Relaxed structures: Ti2Pd

The amount of V in Ti2Pd was varied, by putting it in place of one Ti atom in cells of 27, 15 and 6 atoms. In each cell the atoms and the lattice relaxed.

Ti2Pd (I4/mmm), relaxed in LDA (Quantum ESPRESSO):
{"group": "I4/mmm", "cell": {"a": 3.06, "c": 9.659}, "sites": [["Pd", "2a", 0, 0, 0], ["Ti", "4e", 0, 0, 0.3355]]}

V substituting for Ti in Ti2Pd (I4/mmm), 5.56% V, relaxed in r2SCAN (our DFT code):
{"group": "I4mm", "cell": {"a": 9.281, "c": 9.917}, "sites": [["Pd", "2a", 0, 0, 0.3324], ["Pd", "8c", 0.1625, 0.1625, 0.8354], ["Pd", "8d", 0, 0.3346, 0.3325], ["Ti", "2a", 0, 0, 0.6673], ["Ti", "8c", 0.1665, 0.1665, 0.169], ["Ti", "8c", 0.167, 0.167, 0.4955], ["Ti", "8d", 0, 0.3327, 0.6685], ["Ti", "8d", 0, 0.3328, 0.997], ["V", "2a", 0, 0, 0.009]]}

V substituting for Ti in Ti2Pd (I4/mmm), 5.56% V, relaxed in PBEsol (our DFT code):
{"group": "I4mm", "cell": {"a": 9.24, "c": 9.77}, "sites": [["Pd", "2a", 0, 0, 0.3327], ["Pd", "8c", 0.1625, 0.1625, 0.8353], ["Pd", "8d", 0, 0.3346, 0.3326], ["Ti", "2a", 0, 0, 0.6669], ["Ti", "8c", 0.1664, 0.1664, 0.1689], ["Ti", "8c", 0.1672, 0.1672, 0.4956], ["Ti", "8d", 0, 0.3327, 0.6684], ["Ti", "8d", 0, 0.3327, 0.9971], ["V", "2a", 0, 0, 0.0085]]}

V substituting for Ti in Ti2Pd (I4/mmm), 5.56% V, relaxed in HSE06 (our DFT code):
{"group": "I4mm", "cell": {"a": 9.184, "c": 10.081}, "sites": [["Pd", "2a", 0, 0, 0.3317], ["Pd", "8c", 0.1621, 0.1621, 0.8358], ["Pd", "8d", 0, 0.335, 0.3324], ["Ti", "2a", 0, 0, 0.6656], ["Ti", "8c", 0.1669, 0.1669, 0.1687], ["Ti", "8c", 0.1671, 0.1671, 0.4957], ["Ti", "8d", 0, 0.3325, 0.6673], ["Ti", "8d", 0, 0.3326, 0.9978], ["V", "2a", 0, 0, 0.0118]]}

V substituting for Ti in Ti2Pd (I4/mmm), 10% V, relaxed in r2SCAN (our DFT code):
{"group": "I4", "cell": {"a": 6.91, "c": 9.882}, "sites": [["Pd", "2a", 0, 0, 0.6004], ["Pd", "8c", 0.0984, 0.7057, 0.1007], ["Ti", "2a", 0, 0, 0.934], ["Ti", "8c", 0.0986, 0.7008, 0.4349], ["Ti", "8c", 0.1008, 0.6993, 0.7622], ["V", "2a", 0, 0, 0.2742]]}

V substituting for Ti in Ti2Pd (I4/mmm), 10% V, relaxed in PBEsol (our DFT code):
{"group": "I4", "cell": {"a": 6.881, "c": 9.735}, "sites": [["Pd", "2a", 0, 0, 0.6006], ["Pd", "8c", 0.0984, 0.7058, 0.1008], ["Ti", "2a", 0, 0, 0.934], ["Ti", "8c", 0.0985, 0.701, 0.4348], ["Ti", "8c", 0.1006, 0.6993, 0.7624], ["V", "2a", 0, 0, 0.2737]]}

V substituting for Ti in Ti2Pd (I4/mmm), 10% V, relaxed in HSE06 (our DFT code):
{"group": "I4", "cell": {"a": 6.797, "c": 10.173}, "sites": [["Pd", "2a", 0, 0, 0.5994], ["Pd", "8c", 0.0989, 0.7055, 0.101], ["Ti", "2a", 0, 0, 0.9303], ["Ti", "8c", 0.0996, 0.6994, 0.4348], ["Ti", "8c", 0.102, 0.6986, 0.7622], ["V", "2a", 0, 0, 0.2786]]}

V substituting for Ti in Ti2Pd (I4/mmm), 25% V, relaxed in r2SCAN (our DFT code):
6
Lattice="-3.0744 -3.0744 0 -3.0681 3.0681 0 -1.534 1.534 -4.904" pbc="T T T"
Pd -4.605 1.531 -4.895
Ti -3.068 3.068 -3.275
Ti -3.071 -0.003 -3.249
V -1.534 1.534 -1.69
Ti -4.605 1.531 -1.569
Pd -3.068 3.068 -0.033

V substituting for Ti in Ti2Pd (I4/mmm), 25% V, relaxed in PBEsol (our DFT code):
6
Lattice="-3.0665 -3.0665 0 -3.0629 3.0629 0 -1.5314 1.5314 -4.8104" pbc="T T T"
Pd -4.596 1.53 -4.804
Ti -3.065 -0.002 -3.181
Ti -3.063 3.063 -3.212
V -1.531 1.531 -1.659
Ti -4.596 1.53 -1.545
Pd -3.063 3.063 -0.03

V substituting for Ti in Ti2Pd (I4/mmm), 25% V, relaxed in LDA (Quantum ESPRESSO):
6
Lattice="-3.047 -3.047 0 -3.0448 3.0448 0 -1.5224 1.5224 -4.7235" pbc="T T T"
Pd -4.568 1.521 -4.716
Ti -3.045 3.045 -3.153
Ti -3.046 -0.001 -3.116
V -1.522 1.522 -1.635
Ti -4.568 1.521 -1.522
Pd -3.045 3.045 -0.03

V substituting for Ti in Ti2Pd (I4/mmm), 25% V, relaxed in rev-vdW-DF2 (CP2K):
6
Lattice="-3.0862 -3.0862 0 -3.0819 3.0819 0 -1.541 1.541 -4.8647" pbc="T T T"
Pd -4.625 1.539 -4.854
Ti -3.084 -0.002 -3.213
Ti -3.082 3.082 -3.249
V -1.541 1.541 -1.684
Ti -4.625 1.539 -1.56
Pd -3.082 3.082 -0.033
